NbMo3Se8 (Pmm2)

The starting structure is that of MoSe2 (P6_3/mmc), with 1/4 of the Mo replaced by Nb in one ordered arrangement.

The geometry is from r2SCAN+D3(BJ) (VASP, 450 eV cutoff) under symmetry constraints. Values from PBE+D3(BJ) (GPAW) follow a separate relaxation.

Computing times, on virtual CPUs of a shared server
Method | k-points | One run
r2SCAN+D3(BJ) (VASP) | 10×3×6 | not given
r2SCAN+D3(BJ) (GPAW) | 10×3×6 | 3.2 min on 8 CPUs
PBE+D3(BJ) (GPAW) | 10×3×6 | 2.7 min on 8 CPUs
r2SCAN (VASP) | 10×3×6 | not given
One run is the wall time to compute the 12-atom cell from scratch, at fixed geometry with those k-points, plus any analysis of its bands, orbitals and charges, which differs between methods.

The density of states is a broadened average over interpolated bands, and can be 20% or more from the value at the Fermi level itself. The k-mesh alone can make changes of about 3% in the density of states, so its trend here is hardly resolved.

The crystal is orthorhombic (Pmm2). Its primitive cell in POSCAR format:
NbMo3Se8
1.0
0 0 -3.3448
0 12.8582 0
5.7945 0 0
Se Nb Mo
8 1 3
Direct
0.5 0.6276 0.6666
0 0.1278 0.8296
0.5 0.3724 0.6666
0 0.8722 0.8296
0 0.6276 0.1667
0.5 0.1315 0.3366
0 0.3724 0.1667
0.5 0.8685 0.3366
0 0 0.1723
0 0.5 0.8333
0.5 0 0.6621
0.5 0.5 0.3334

Method | Formation energy (eV/atom) | Volume per atom (Å³) | Density of states within 0.4 eV of E_F (states/eV per atom)
r2SCAN+D3(BJ) | −0.802 | 20.77 | 0.26
PBE+D3(BJ) | −0.722 | 19.90 | 0.28

It has no band gap in r2SCAN+D3(BJ), and the states at the Fermi level are mainly Mo d and Nb d.